Tetragonal CdZnSiGeAs4 from first principles

CdZnSiGeAs4 was built from CdZnSi2As4 (I-4) by replacing 50% of the Si by Ge in an ordered pattern.

Structure relaxed by PBEsol in the program VASP. Relaxed separately: the hybrid HSE06 (VASP), the machine-learned potential PET-OMat-S and r2SCAN (GPAW).

Computing times, on virtual CPUs of a shared Intel Xeon server
Method | k-points | One run
PBEsol (VASP) | 6×6×6 | not given
r2SCAN (GPAW) | 6×6×6 | 3.8 min on 6 CPUs
HSE06 (VASP) | 3×3×3 | not given
sX-LDA (VASP) | 3×3×3 | not given
PET-OMat-S | n/a | under 1 s on 1 CPU
One run is the wall time to compute the 8-atom cell from scratch, at fixed geometry with those k-points, plus any analysis of its bands, orbitals and charges, which differs between methods. Semilocal runs correct the energies, forces and stresses of HSE06 (VASP) and sX-LDA (VASP) for a coarse k-mesh, and a single run's time leaves them out.

The HSE06 k-mesh is coarse, which can put its gap about 0.1 eV off.

Property | PBEsol | HSE06 | PET-OMat-S | r2SCAN
Band gap (eV) | 0.44 | 1.32 | n/a | 0.92
Formation energy (eV/atom) | −0.099 | −0.216 | −0.121 | n/a
Volume per atom (Å³) | 23.15 | 23.39 | 24.23 | 23.26
Bulk modulus (GPa) | 67 | n/a | 58 | 69
Harmonic-mean electron mass (m_e) | 0.034 | 0.075 | n/a | n/a
Harmonic-mean hole mass (m_e) | 0.08 | 0.16 | n/a | n/a
Shear modulus (GPa) | 35 | n/a | 32 | 39
Debye temperature from elasticity (K) | 303 | n/a | 291 | 318

In PBEsol the gap is direct; the valence edge is mainly As p.

At 0 K, PBEsol finds no imaginary vibration at the zone centre.

The crystal is tetragonal (I-4). Its primitive cell in extended XYZ format, in Å:
8
Lattice="-2.8815 2.8815 5.5772 2.8815 -2.8815 5.5772 2.8815 2.8815 -5.5772" pbc="T T T"
Ge 0 0 5.577
Si 0 2.881 2.789
Zn 2.881 0 2.789
As 1.41 -1.335 7.057
As 1.546 1.471 -1.479
As 1.471 4.217 1.479
As 1.335 1.41 4.098
Cd 0 0 0

Zn has 4 As at 2.47 Å; Cd has 4 As at 2.60 Å; Si has 4 As at 2.38 Å.